Relaxed structures: Fe2GaSi

In Fe2GaSi, every Ga atom was replaced by Zn, In, Sn or Pb. Each began in the structure of Fe2GaSi, and the atoms and the lattice relaxed within its symmetry.

Fe2GaSi (P4/mmm), spin-polarized, relaxed in MS-B86bl (VASP):
{"group": "P4/mmm", "cell": {"a": 2.778, "c": 5.675}, "sites": [["Fe", "2g", 0, 0, 0.2662], ["Ga", "1c", 0.5, 0.5, 0], ["Si", "1d", 0.5, 0.5, 0.5]]}

Fe2ZnSi (P4/mmm), spin-polarized, relaxed in MS-B86bl (VASP):
{"group": "P4/mmm", "cell": {"a": 2.772, "c": 5.764}, "sites": [["Fe", "2g", 0, 0, 0.2767], ["Si", "1d", 0.5, 0.5, 0.5], ["Zn", "1c", 0.5, 0.5, 0]]}

Fe2InSi (P4/mmm), spin-polarized, unstable to distortion according to a learned potential, relaxed in MS-B86bl (VASP):
{"group": "P4/mmm", "cell": {"a": 2.841, "c": 6.285}, "sites": [["Fe", "2g", 0, 0, 0.2989], ["In", "1c", 0.5, 0.5, 0], ["Si", "1d", 0.5, 0.5, 0.5]]}

Fe2SnSi (P4/mmm), relaxed in MS-B86bl (VASP):
{"group": "P4/mmm", "cell": {"a": 2.868, "c": 6.094}, "sites": [["Fe", "2g", 0, 0, 0.2856], ["Si", "1d", 0.5, 0.5, 0.5], ["Sn", "1c", 0.5, 0.5, 0]]}

Fe2PbSi (P4/mmm), spin-polarized, unstable to distortion according to a learned potential, relaxed in r2SCAN (VASP) (doubtful):
{"group": "P4/mmm", "cell": {"a": 3.063, "c": 6.753}, "sites": [["Fe", "2g", 0, 0, 0.3317], ["Pb", "1c", 0.5, 0.5, 0], ["Si", "1d", 0.5, 0.5, 0.5]]}

Fe2PbSi (P4/mmm), spin-polarized, unstable to distortion according to a learned potential, relaxed in MS-B86bl (VASP):
{"group": "P4/mmm", "cell": {"a": 3.054, "c": 6.648}, "sites": [["Fe", "2g", 0, 0, 0.3288], ["Pb", "1c", 0.5, 0.5, 0], ["Si", "1d", 0.5, 0.5, 0.5]]}

Fe2SnSi (P4/mmm), held on the lattice of Fe2GaSi, relaxed in PBEsol (VASP):
{"group": "P4/mmm", "cell": {"a": 2.771, "c": 5.666}, "sites": [["Fe", "2g", 0, 0, 0.2806], ["Si", "1d", 0.5, 0.5, 0.5], ["Sn", "1c", 0.5, 0.5, 0]]}

Fe2SnSi (P4/mmm), held on the lattice of Fe2GaSi, relaxed in MS-B86bl (VASP):
{"group": "P4/mmm", "cell": {"a": 2.778, "c": 5.675}, "sites": [["Fe", "2g", 0, 0, 0.2799], ["Si", "1d", 0.5, 0.5, 0.5], ["Sn", "1c", 0.5, 0.5, 0]]}
